Lu2Hf4C3N3 (P2/m)

Lu2Hf4C3N3 was derived from YHf2N3 (P-3m1) by making a 1 + 1 superlattice of N and C (11-20) planes (on the ordered crystal's own axes), then replacing Y by Lu.

How was it computed?
The geometry is from r2SCAN (VASP, 520 eV cutoff) under symmetry constraints. Values from the machine-learned potential SevenNet-l3i5 follow a separate relaxation.

Computing times, on virtual CPUs of a shared AMD EPYC server
Method | k-points | One run
r2SCAN (VASP) | 9×6×4 | 3.8 min on 8 CPUs
rMS-RPBEl (VASP) | 9×6×4 | 6 min on 4 CPUs
HSE06 (VASP) | 10×6×4 | 2.8 h on 16 CPUs
SevenNet-l3i5 | n/a | under 1 s on 1 CPU
One run is the wall time to compute the 12-atom cell from scratch, at fixed geometry with those k-points, plus any analysis of its bands, orbitals and charges, which differs between methods. HSE06 (VASP) takes its exact exchange from every second k-point along each axis.

The formation energy's elemental references include diamond-cubic C. The density of states is a broadened average over interpolated bands, and can be 20% or more from the value at the Fermi level itself. The k-mesh alone can make changes of about 3% in the density of states, so its trend here is hardly resolved.

Where are the atoms?
data_Lu2Hf4C3N3
_symmetry_space_group_name_H-M 'P2/m'
_symmetry_Int_Tables_number 10
_cell_length_a 5.675
_cell_length_b 3.281
_cell_length_c 8.089
_cell_angle_alpha 90
_cell_angle_beta 90.1
_cell_angle_gamma 90
loop_
_atom_site_label
_atom_site_fract_x
_atom_site_fract_y
_atom_site_fract_z
C1 0 0 0.5
N1 0.5 0.5 0.5
C2 0.3348 0 0.1805
N2 0.168 0.5 0.8181
Lu1 0 0 0
Lu2 0.5 0.5 0
Hf1 0.3335 0 0.6664
Hf2 0.1676 0.5 0.3361

What does the calculation predict?
Method | Formation energy (eV/atom) | Volume per atom (Å³) | Bulk modulus (GPa) | Density of states within 0.4 eV of E_F (states/eV per atom)
r2SCAN | −1.600 | 12.55 | n/a | 0.14
SevenNet-l3i5 | −1.387 | 12.75 | 213 | n/a

It has no band gap in r2SCAN. It has none in HSE06 either.

What is known of its stability?
At 0 K, SevenNet-l3i5 finds no imaginary vibration in a supercell of 24 atoms.